Relaxed structures: MoPt3

In MoPt3, every Pt atom was replaced by Ni, Cu or Ag. Each began in the structure of MoPt3, and the atoms and the lattice relaxed within its symmetry.

MoPt3 (Pmmm), relaxed in SG4 (VASP):
{"group": "Pmmm", "cell": {"a": 2.75, "b": 3.945, "c": 5.49}, "sites": [["Mo", "1a", 0, 0, 0], ["Pt", "1c", 0, 0, 0.5], ["Pt", "2t", 0.5, 0.5, 0.2422]]}

MoPt3 (Pmmm), relaxed in r2SCAN+rVV10 (our DFT code):
{"group": "Pmmm", "cell": {"a": 2.759, "b": 3.96, "c": 5.504}, "sites": [["Mo", "1a", 0, 0, 0], ["Pt", "1c", 0, 0, 0.5], ["Pt", "2t", 0.5, 0.5, 0.2421]]}

MoNi3 (Pmmm), relaxed in SG4 (VASP):
{"group": "Pmmm", "cell": {"a": 2.571, "b": 3.598, "c": 5.007}, "sites": [["Mo", "1a", 0, 0, 0], ["Ni", "1c", 0, 0, 0.5], ["Ni", "2t", 0.5, 0.5, 0.2579]]}

MoNi3 (Pmmm), relaxed in r2SCAN+rVV10 (our DFT code):
{"group": "Pmmm", "cell": {"a": 2.569, "b": 3.599, "c": 5.001}, "sites": [["Mo", "1a", 0, 0, 0], ["Ni", "1c", 0, 0, 0.5], ["Ni", "2t", 0.5, 0.5, 0.2589]]}

MoCu3 (Pmmm), relaxed in SG4 (VASP):
{"group": "Pmmm", "cell": {"a": 2.503, "b": 3.687, "c": 5.415}, "sites": [["Cu", "1c", 0, 0, 0.5], ["Cu", "2t", 0.5, 0.5, 0.2636], ["Mo", "1a", 0, 0, 0]]}

MoCu3 (Pmmm), relaxed in r2SCAN+rVV10 (our DFT code):
{"group": "Pmmm", "cell": {"a": 2.495, "b": 3.673, "c": 5.444}, "sites": [["Cu", "1c", 0, 0, 0.5], ["Cu", "2t", 0.5, 0.5, 0.2655], ["Mo", "1a", 0, 0, 0]]}

MoCu3 (Pmmm), relaxed in HSE06 (our DFT code):
{"group": "Pmmm", "cell": {"a": 2.489, "b": 3.745, "c": 5.53}, "sites": [["Cu", "1c", 0, 0, 0.5], ["Cu", "2t", 0.5, 0.5, 0.2584], ["Mo", "1a", 0, 0, 0]]}

MoAg3 (Pmmm), unstable to distortion according to a learned potential, relaxed in PBEsol (our DFT code):
{"group": "Pmmm", "cell": {"a": 2.68, "b": 4.157, "c": 5.833}, "sites": [["Ag", "1c", 0, 0, 0.5], ["Ag", "2t", 0.5, 0.5, 0.2433], ["Mo", "1a", 0, 0, 0]]}

MoAg3 (Pmmm), unstable to distortion according to a learned potential, relaxed in SG4 (VASP):
{"group": "Pmmm", "cell": {"a": 2.682, "b": 4.157, "c": 5.825}, "sites": [["Ag", "1c", 0, 0, 0.5], ["Ag", "2t", 0.5, 0.5, 0.2436], ["Mo", "1a", 0, 0, 0]]}

MoAg3 (Pmmm), unstable to distortion according to a learned potential, relaxed in r2SCAN+rVV10 (our DFT code):
{"group": "Pmmm", "cell": {"a": 2.682, "b": 4.179, "c": 5.888}, "sites": [["Ag", "1c", 0, 0, 0.5], ["Ag", "2t", 0.5, 0.5, 0.2431], ["Mo", "1a", 0, 0, 0]]}

MoAg3 (Pmmm), unstable to distortion according to a learned potential, relaxed in HSE06 (our DFT code):
{"group": "Pmmm", "cell": {"a": 2.696, "b": 4.181, "c": 6.026}, "sites": [["Ag", "1c", 0, 0, 0.5], ["Ag", "2t", 0.5, 0.5, 0.2383], ["Mo", "1a", 0, 0, 0]]}

MoNi3 (Pmmm), held on the lattice of MoPt3, relaxed in r2SCAN (our DFT code):
{"group": "Pmmm", "cell": {"a": 2.769, "b": 3.97, "c": 5.524}, "sites": [["Mo", "1a", 0, 0, 0], ["Ni", "1c", 0, 0, 0.5], ["Ni", "2t", 0.5, 0.5, 0.2386]]}

MoNi3 (Pmmm), held on the lattice of MoPt3, relaxed in PBEsol (our DFT code):
{"group": "Pmmm", "cell": {"a": 2.753, "b": 3.947, "c": 5.497}, "sites": [["Mo", "1a", 0, 0, 0], ["Ni", "1c", 0, 0, 0.5], ["Ni", "2t", 0.5, 0.5, 0.239]]}

MoNi3 (Pmmm), held on the lattice of MoPt3, relaxed in SG4 (VASP):
{"group": "Pmmm", "cell": {"a": 2.75, "b": 3.945, "c": 5.49}, "sites": [["Mo", "1a", 0, 0, 0], ["Ni", "1c", 0, 0, 0.5], ["Ni", "2t", 0.5, 0.5, 0.2403]]}

MoNi3 (Pmmm), held on the lattice of MoPt3, relaxed in r2SCAN+rVV10 (our DFT code):
{"group": "Pmmm", "cell": {"a": 2.759, "b": 3.96, "c": 5.504}, "sites": [["Mo", "1a", 0, 0, 0], ["Ni", "1c", 0, 0, 0.5], ["Ni", "2t", 0.5, 0.5, 0.2405]]}

MoNi3 (Pmmm), held on the lattice of MoPt3, relaxed in HSE06 (our DFT code):
{"group": "Pmmm", "cell": {"a": 2.751, "b": 3.959, "c": 5.504}, "sites": [["Mo", "1a", 0, 0, 0], ["Ni", "1c", 0, 0, 0.5], ["Ni", "2t", 0.5, 0.5, 0.2352]]}
